Relaxed structures: TiV6Mn2

Films of TiV6Mn2 with (100) faces were cut to different thicknesses. Each has the bulk's composition, and bare surfaces. Indices refer to the conventional cell of the ordered crystal (C2/m). The in-plane lattice was held at the bulk's, and all atoms relaxed.

The (100) surface of TiV6Mn2 (C2/m), 4.4 Å film, spin-polarized, relaxed in r2SCAN (doubtful):
9
Lattice="8.9474 0 0 0 2.9143 0 0 0 16.1095" pbc="T T F"
Mn 3.246 0 6.303
V 8.915 0 6.351
V 6.272 0 6.616
V 4.586 1.457 8
Ti 1.657 1.457 8.055
V 7.676 1.457 8.11
V 5.99 0 9.494
Mn 0.068 0 9.806
V 3.347 0 9.758

The (100) surface of TiV6Mn2 (C2/m), 4.4 Å film, spin-polarized, relaxed in PBEsol (doubtful):
9
Lattice="8.8586 0 0 0 2.8945 0 0 0 16.1095" pbc="T T F"
Mn 3.135 0 6.591
V 6.18 0 6.642
V 8.713 0 6.723
V 4.633 1.447 7.884
Ti 1.641 1.447 8.055
V 7.508 1.447 8.225
V 3.427 0 9.387
Mn 0.146 0 9.519
V 5.96 0 9.467

The (100) surface of TiV6Mn2 (C2/m), 4.4 Å film, spin-polarized, relaxed in r2SCAN+rVV10 (doubtful):
9
Lattice="8.9246 0 0 0 2.907 0 0 0 16.1095" pbc="T T F"
Mn 3.238 0 6.307
V 8.891 0 6.352
V 6.253 0 6.617
V 4.575 1.454 8.001
Ti 1.653 1.454 8.055
V 7.656 1.454 8.109
V 5.978 0 9.493
Mn 0.069 0 9.802
V 3.34 0 9.758

The (100) surface of TiV6Mn2 (C2/m), 8.8 Å film, relaxed in r2SCAN:
18
Lattice="8.9474 0 0 0 2.9143 0 0 0 20.5123" pbc="T T F"
V 8.7 0 6.524
V 6.214 0 6.567
Mn 3.488 0 6.828
Ti 1.668 1.457 7.927
V 4.652 1.457 8.041
V 7.654 1.457 8.115
Mn 0.187 0 9.497
V 3.264 0 9.625
V 6.135 0 9.582
V 1.708 1.457 10.887
V 7.785 1.457 10.93
Mn 4.785 1.457 11.015
V 6.265 0 12.398
V 0.32 0 12.472
Ti 3.304 0 12.585
Mn 1.484 1.457 13.685
V 7.705 1.457 13.945
V 5.22 1.457 13.989

The (100) surface of TiV6Mn2 (C2/m), 8.8 Å film, relaxed in PBEsol:
18
Lattice="8.8586 0 0 0 2.8945 0 0 0 20.5123" pbc="T T F"
V 6 0 6.59
V 8.614 0 6.566
Mn 3.523 0 6.837
Ti 1.65 1.447 7.906
V 4.612 1.447 8.139
V 7.551 1.447 8.095
Mn 0.184 0 9.444
V 3.214 0 9.64
V 6.095 0 9.599
V 1.709 1.447 10.872
V 7.686 1.447 10.913
Mn 4.739 1.447 11.069
V 0.311 0 12.373
V 6.23 0 12.417
Ti 3.273 0 12.607
Mn 1.4 1.447 13.675
V 5.167 1.447 13.946
V 7.781 1.447 13.922

The (100) surface of TiV6Mn2 (C2/m), 8.8 Å film, relaxed in r2SCAN+rVV10:
18
Lattice="8.9246 0 0 0 2.907 0 0 0 20.5123" pbc="T T F"
V 8.682 0 6.529
V 6.168 0 6.57
Mn 3.492 0 6.825
Ti 1.663 1.454 7.926
V 4.642 1.454 8.057
V 7.632 1.454 8.114
Mn 0.187 0 9.491
V 3.254 0 9.627
V 6.122 0 9.586
V 1.705 1.454 10.885
V 7.762 1.454 10.926
Mn 4.773 1.454 11.021
V 6.252 0 12.398
V 0.317 0 12.456
Ti 3.296 0 12.586
Mn 1.468 1.454 13.687
V 7.715 1.454 13.943
V 5.202 1.454 13.983

The (100) surface of TiV6Mn2 (C2/m), 13.2 Å film, relaxed in r2SCAN:
27
Lattice="8.9474 0 0 0 2.9143 0 0 0 24.9151" pbc="T T F"
V 8.644 0 6.52
V 6.198 0 6.563
Mn 3.478 0 6.808
Ti 1.634 1.457 7.88
V 4.642 1.457 8.021
V 7.632 1.457 8.138
Mn 0.162 0 9.49
V 3.235 0 9.574
V 6.111 0 9.621
V 1.672 1.457 10.837
Mn 4.782 1.457 10.985
V 7.784 1.457 10.982
V 6.236 0 12.447
V 0.393 0 12.469
Ti 3.315 0 12.458
Mn 1.847 1.457 13.93
V 7.792 1.457 13.933
V 4.957 1.457 14.078
V 0.518 0 15.295
V 3.394 0 15.341
Mn 6.467 0 15.425
V 7.945 1.457 16.777
V 1.988 1.457 16.894
Ti 4.996 1.457 17.035
Mn 3.151 0 18.107
V 0.431 0 18.352
V 6.932 0 18.396

The (100) surface of TiV6Mn2 (C2/m), 13.2 Å film, relaxed in PBEsol:
27
Lattice="8.8586 0 0 0 2.8945 0 0 0 24.9151" pbc="T T F"
V 6.166 0 6.597
V 8.593 0 6.566
Mn 3.481 0 6.848
Ti 1.653 1.447 7.901
V 4.638 1.447 8.065
V 7.579 1.447 8.167
Mn 0.189 0 9.503
V 3.22 0 9.585
V 6.087 0 9.637
V 1.674 1.447 10.852
Mn 4.744 1.447 11.007
V 7.707 1.447 10.998
V 0.377 0 12.455
Ti 3.282 0 12.458
V 6.186 0 12.461
Mn 1.819 1.447 13.908
V 7.715 1.447 13.917
V 4.889 1.447 14.063
V 0.476 0 15.278
V 3.343 0 15.331
Mn 6.375 0 15.412
V 7.843 1.447 16.748
V 1.925 1.447 16.85
Ti 4.91 1.447 17.015
Mn 3.083 0 18.067
V 0.397 0 18.318
V 6.829 0 18.349

The (100) surface of TiV6Mn2 (C2/m), 13.2 Å film, relaxed in r2SCAN+rVV10:
27
Lattice="8.9246 0 0 0 2.907 0 0 0 24.9151" pbc="T T F"
V 8.632 0 6.527
V 6.177 0 6.571
Mn 3.474 0 6.814
Ti 1.634 1.454 7.889
V 4.635 1.454 8.033
V 7.615 1.454 8.146
Mn 0.166 0 9.495
V 3.23 0 9.58
V 6.1 0 9.625
V 1.669 1.454 10.842
Mn 4.772 1.454 10.99
V 7.765 1.454 10.986
V 6.221 0 12.446
V 0.392 0 12.469
Ti 3.306 0 12.458
Mn 1.841 1.454 13.925
V 7.772 1.454 13.929
V 4.943 1.454 14.073
V 0.512 0 15.29
V 3.383 0 15.335
Mn 6.447 0 15.42
V 7.922 1.454 16.769
V 1.978 1.454 16.882
Ti 4.979 1.454 17.026
Mn 3.138 0 18.101
V 0.436 0 18.344
V 6.906 0 18.388

The (100) surface of TiV6Mn2 (C2/m), 17.6 Å film, relaxed in r2SCAN:
36
Lattice="8.9474 0 0 0 2.9143 0 0 0 29.3179" pbc="T T F"
V 8.649 0 6.504
V 6.226 0 6.55
Mn 3.467 0 6.796
Ti 1.636 1.457 7.863
V 4.646 1.457 7.993
V 7.639 1.457 8.132
Mn 0.162 0 9.487
V 3.237 0 9.548
V 6.11 0 9.605
V 1.654 1.457 10.815
Mn 4.773 1.457 10.96
V 7.777 1.457 10.984
Ti 3.294 0 12.419
V 6.227 0 12.427
V 0.378 0 12.485
Mn 1.82 1.457 13.92
V 4.937 1.457 14.026
V 7.777 1.457 13.967
V 3.349 0 15.292
V 0.51 0 15.351
Mn 6.467 0 15.398
V 7.909 1.457 16.833
V 2.059 1.457 16.891
Ti 4.993 1.457 16.899
V 0.509 0 18.334
Mn 3.514 0 18.358
V 6.633 0 18.503
V 2.177 1.457 19.713
V 5.049 1.457 19.77
Mn 8.125 1.457 19.831
V 0.648 0 21.186
V 3.641 0 21.325
Ti 6.651 0 21.455
Mn 4.82 1.457 22.522
V 2.06 1.457 22.767
V 8.585 1.457 22.814

The (100) surface of TiV6Mn2 (C2/m), 17.6 Å film, relaxed in PBEsol:
36
Lattice="8.8586 0 0 0 2.8945 0 0 0 29.3179" pbc="T T F"
V 6.189 0 6.598
V 8.615 0 6.573
Mn 3.494 0 6.843
Ti 1.672 1.447 7.897
V 4.659 1.447 8.057
V 7.601 1.447 8.173
Mn 0.205 0 9.516
V 3.238 0 9.573
V 6.104 0 9.636
V 1.678 1.447 10.849
Mn 4.755 1.447 10.996
V 7.72 1.447 11.016
Ti 3.282 0 12.434
V 0.382 0 12.487
V 6.197 0 12.455
Mn 1.812 1.447 13.918
V 4.891 1.447 14.022
V 7.719 1.447 13.971
V 0.486 0 15.347
V 3.313 0 15.296
Mn 6.392 0 15.4
V 7.822 1.447 16.831
V 2.007 1.447 16.863
Ti 4.922 1.447 16.884
V 0.485 0 18.302
Mn 3.45 0 18.322
V 6.526 0 18.469
V 2.1 1.447 19.682
V 4.966 1.447 19.745
Mn 8 1.447 19.802
V 0.604 0 21.145
V 3.545 0 21.261
Ti 6.532 0 21.421
Mn 4.711 1.447 22.475
V 2.016 1.447 22.72
V 8.448 1.447 22.745

The (100) surface of TiV6Mn2 (C2/m), 17.6 Å film, relaxed in r2SCAN+rVV10:
36
Lattice="8.9246 0 0 0 2.907 0 0 0 29.3179" pbc="T T F"
V 8.643 0 6.521
V 6.201 0 6.565
Mn 3.469 0 6.806
Ti 1.641 1.454 7.877
V 4.643 1.454 8.013
V 7.626 1.454 8.144
Mn 0.169 0 9.497
V 3.236 0 9.56
V 6.104 0 9.615
V 1.656 1.454 10.826
Mn 4.766 1.454 10.971
V 7.762 1.454 10.993
Ti 3.289 0 12.425
V 6.215 0 12.433
V 0.38 0 12.49
Mn 1.817 1.454 13.921
V 4.926 1.454 14.027
V 7.759 1.454 13.968
V 0.507 0 15.35
V 3.34 0 15.291
Mn 6.449 0 15.397
V 7.886 1.454 16.828
V 2.05 1.454 16.885
Ti 4.977 1.454 16.893
V 0.503 0 18.325
Mn 3.499 0 18.347
V 6.61 0 18.492
V 2.162 1.454 19.703
V 5.03 1.454 19.758
Mn 8.097 1.454 19.821
V 0.639 0 21.174
V 3.622 0 21.305
Ti 6.625 0 21.441
Mn 4.797 1.454 22.512
V 2.065 1.454 22.753
V 8.547 1.454 22.797
